Magnetic moments of Sc2FeIr5B2 (P4/mbm)

The starting structure is Materials Project mp-22425.

VASP relaxed the atoms and the lattice in PBE, with PBE PAW potentials (B, Sc_sv, Fe_pv, Ir), a 520 eV cutoff, Gaussian smearing of 0.1 eV and 3×3×9 k-points along the computed cell's own vectors. The spins are collinear and spin–orbit coupling is left out, so no moment has an orbital part. An atom's moment is the part within a sphere round it, so the atoms' moments needn't add up to the cell's. In a test, such moments on V to Ni lay typically 0.2 to 0.4 μB from measured ordered moments. In a test, a search of spin orders like the one below ended with antiparallel spins for three in four known antiferromagnets, and with parallel ones for seven in eight ferromagnets.

Computing times, on virtual CPUs of a shared server
Method | k-points | Work | Runs | Total CPU time
PBE (VASP) | 3×3×9 | 1 cell of 20 atoms, relaxed | 4 | 2.1 h
A total includes any relaxation, mostly from another method's geometry, and further runs for band edges, spin states, other properties or references, whose cells and meshes can differ.

The PBE formation energy is against the pure elements, each relaxed by the same method, and has no fitted corrections. In a test on known compounds, such values lay typically 0.05 eV per atom from measured enthalpies, and over 0.18 in one case of ten. It doesn't show whether the crystal is stable against other compounds.

The crystal is tetragonal, P4/mbm (No. 127), with a = 9.369 Å, c = 3.076 Å. These and the sites are of the conventional cell, and the computed one has 20 atoms.

Element | Site | Position | Spin moment in PBE (μB)
B | 4g | 0.1245, 0.3755, 0 | 0.01
Sc | 4g | 0.3236, 0.1764, 0 | 0.00
Fe | 2a | 0, 0, 0 | 3.13
Ir | 2c | 0, 1/2, 1/2 | 0.03
Ir | 8j | 0.0696, 0.2156, 1/2 | 0.26

Net spin moment of the 20-atom cell: PBE gives 8.56 μB
Formation energy: PBE gives −0.710 eV/atom
Volume: PBE gives 13.50 Å³ per atom

In PBE the state given has parallel spins, and no gap or one of under 0.1 eV. Its spins started with sizes of 3 μB on Fe. The crystal was first relaxed from a start with parallel spins, and one other pattern of signs was then tried at that geometry. The first state is the one given. The other had antiparallel spins that cancel, and lay 20 meV per atom of Fe above it. An order that wasn't tried may lie lower. The relaxation kept the symmetry of the atoms and their starting spins. Any distortions of under 0.02 Å were then averaged out.

The measured lattice constant a is 9.373 Å (Nagelschmitz et al., 1998; one of 2 reports), while PBE gives 9.369 Å. The measured lattice constant c is 3.028 Å (Nagelschmitz et al., 1998; one of 2 reports), while PBE gives 3.076 Å.